Relaxed structures: CdZnSnGeO6

One point defect at a time was put into CdZnSnGeO6: Ge vacancy; Sn interstitial. The perfect cell has 40 atoms. Its lattice was held, and the atoms relaxed.

A neutral Ge vacancy in CdZnSnGeO6 (R3), 40-atom cell, spin-polarized, relaxed in PBE:
{"group": "R3", "cell": {"a": 10.635, "c": 15.545}, "sites": [["Cd", "3a", 0, 0, 0.3407], ["Cd", "9b", 0.0167, 0.5116, 0.367], ["Ge", "9b", 0.1634, 0.3359, 0.4983], ["O", "9b", 0.0033, 0.1768, 0.4388], ["O", "9b", 0.0058, 0.3245, 0.5714], ["O", "9b", 0.0101, 0.654, 0.1058], ["O", "9b", 0.0206, 0.8314, 0.5766], ["O", "9b", 0.0545, 0.2403, 0.0661], ["O", "9b", 0.1698, 0.6746, 0.9184], ["O", "9b", 0.1717, 0.0268, 0.7691], ["O", "9b", 0.1822, 0.6993, 0.5823], ["Sn", "3a", 0, 0, 0.8454], ["Sn", "9b", 0.0117, 0.5154, 0.8471], ["Zn", "3a", 0, 0, 0.5664], ["Zn", "9b", 0.0169, 0.5073, 0.6209]]}

A neutral Sn interstitial in CdZnSnGeO6 (R3), 40-atom cell, relaxed in PBE:
41
Lattice="-5.3174 -3.07 5.1816 -5.3174 3.07 -5.1816 0 -6.14 -5.1816" pbc="T T T"
Ge -5.353 -3.022 -7.782
Zn -2.751 -4.55 -7.032
O -6.12 -4.431 -6.597
O -3.711 -2.872 -6.572
O -6.209 -1.742 -6.565
Zn -7.991 -4.22 -6.041
Zn -5.519 -0.005 -5.902
Cd -5.312 -3.087 -4.697
O -7.556 -3.119 -4.264
O -6.641 -0.095 -4.108
O -6.965 -5.887 -3.706
O -9.786 -4.862 -3.718
O -4.367 -4.725 -3.652
O -1.6 -5.875 -3.596
O -1.92 -2.845 -3.5
O -4.214 -1.436 -3.454
Ge -8.036 -1.373 -3.421
O -4.45 1.636 -3.349
Ge -5.362 -6.005 -2.709
Sn -8.072 -4.444 -2.74
Sn -2.673 -4.509 -2.495
Sn -5.333 0 -2.396
Ge -2.613 -1.457 -2.3
O -6.295 -4.524 -1.553
O -6.144 -7.325 -1.465
O -3.884 -5.852 -1.42
O -8.961 -3.093 -1.401
O -3.249 -2.9 -1.254
O -0.97 -1.344 -1.282
O -8.903 0.253 -1.28
O -6.171 -1.446 -1.246
O -3.51 -0.155 -1.235
Zn -5.153 -3.03 -0.682
Sn -7.995 -1.238 -0.021
Cd -7.932 -4.393 0.109
Cd -5.376 -6.229 0.446
Cd -2.684 -1.323 0.651
O -4.595 -4.081 1.044
O -4.687 -1.354 1.564
O -7.162 -3.108 1.853
Sn -5.286 -2.932 2.764
